Relaxed structures: Sr3Ti2RuO9

In Sr3Ti2RuO9, every Ti atom was replaced by Zr or Hf. Each began in the structure of Sr3Ti2RuO9, and the atoms and the lattice relaxed within its symmetry.

Sr3Ti2RuO9 (P4/mmm), spin-polarized, relaxed in r2SCAN:
{"group": "P4/mmm", "cell": {"a": 3.913, "c": 11.757}, "sites": [["O", "1c", 0.5, 0.5, 0], ["O", "2e", 0, 0.5, 0.5], ["O", "2h", 0.5, 0.5, 0.3306], ["O", "4i", 0, 0.5, 0.1656], ["Ru", "1d", 0.5, 0.5, 0.5], ["Sr", "1a", 0, 0, 0], ["Sr", "2g", 0, 0, 0.3302], ["Ti", "2h", 0.5, 0.5, 0.166]]}

Sr3Ti2RuO9 (P4/mmm), spin-polarized, relaxed in PBEsol (doubtful):
{"group": "P4/mmm", "cell": {"a": 3.884, "c": 11.717}, "sites": [["O", "1c", 0.5, 0.5, 0], ["O", "2e", 0, 0.5, 0.5], ["O", "2h", 0.5, 0.5, 0.3307], ["O", "4i", 0, 0.5, 0.1657], ["Ru", "1d", 0.5, 0.5, 0.5], ["Sr", "1a", 0, 0, 0], ["Sr", "2g", 0, 0, 0.3295], ["Ti", "2h", 0.5, 0.5, 0.1663]]}

Sr3Hf2RuO9 (P4/mmm), held on the lattice of Sr3Ti2RuO9, spin-polarized, relaxed in r2SCAN:
{"group": "P4/mmm", "cell": {"a": 3.913, "c": 11.758}, "sites": [["Hf", "2h", 0.5, 0.5, 0.1695], ["O", "1c", 0.5, 0.5, 0], ["O", "2e", 0, 0.5, 0.5], ["O", "2h", 0.5, 0.5, 0.3384], ["O", "4i", 0, 0.5, 0.1687], ["Ru", "1d", 0.5, 0.5, 0.5], ["Sr", "1a", 0, 0, 0], ["Sr", "2g", 0, 0, 0.3398]]}

Sr3Hf2RuO9 (P4/mmm), held on the lattice of Sr3Ti2RuO9, spin-polarized, relaxed in PBEsol (doubtful):
{"group": "P4/mmm", "cell": {"a": 3.884, "c": 11.717}, "sites": [["Hf", "2h", 0.5, 0.5, 0.1697], ["O", "1c", 0.5, 0.5, 0], ["O", "2e", 0, 0.5, 0.5], ["O", "2h", 0.5, 0.5, 0.3383], ["O", "4i", 0, 0.5, 0.1686], ["Ru", "1d", 0.5, 0.5, 0.5], ["Sr", "1a", 0, 0, 0], ["Sr", "2g", 0, 0, 0.3394]]}
